Tetragonal Fe3Pd2 from first principles

Fe3Pd2 was built from Fe3Ni2 (I4/mmm; itself made from Fe by substitution) by replacing Ni by Pd.

VASP relaxed the cell in PBEsol, with PBE PAW potentials (Fe, Pd), a 450 eV cutoff, Gaussian smearing of 0.1 eV. A copy was also relaxed with the machine-learned potential PET-OMat-S.

Computing times, on virtual CPUs of a shared server
Method | k-points | One run
PBEsol (VASP) | 13×13×13 | 4 min on 2 CPUs
PET-OMat-S | n/a | under 1 s on 1 CPU
One run is the wall time to compute the 5-atom cell from scratch, at fixed geometry with those k-points, plus any analysis of its bands, orbitals and charges, which differs between methods.

The cell's proportions changed by 53% as it relaxed. The density of states is a broadened average over interpolated bands, and can be 20% or more from the value at the Fermi level itself. Bulk Fe3Pd2 was computed with parallel spins. At its relaxed geometry under PBEsol, the lower of two antiparallel starts ends about 25 meV per magnetic atom higher, and no other order was tried.

The crystal is tetragonal, I4/mmm (No. 139), with a = 2.634 Å, c = 18.547 Å. Its sites are Fe 4e (0, 0, 0.2977), 2b (0, 0, 1/2); Pd 4e (0, 0, 0.1014).

At 0 K, PET-OMat-S finds no imaginary vibration in a supercell of 80 atoms.

Formation energy (eV/atom): PBEsol gives 0.018, PET-OMat-S gives −0.015
Spin moment per atom (μB): PBEsol gives 1.82
Volume per atom (Å³): PBEsol gives 12.87, PET-OMat-S gives 13.46
Bulk modulus (GPa): PET-OMat-S gives 128
Density of states at E_F (states/eV per atom): PBEsol gives 0.77

It has no band gap in PBEsol, and the states at the Fermi level are mainly Fe d. The force field EAM has no result, as it relaxes the crystal to another structure.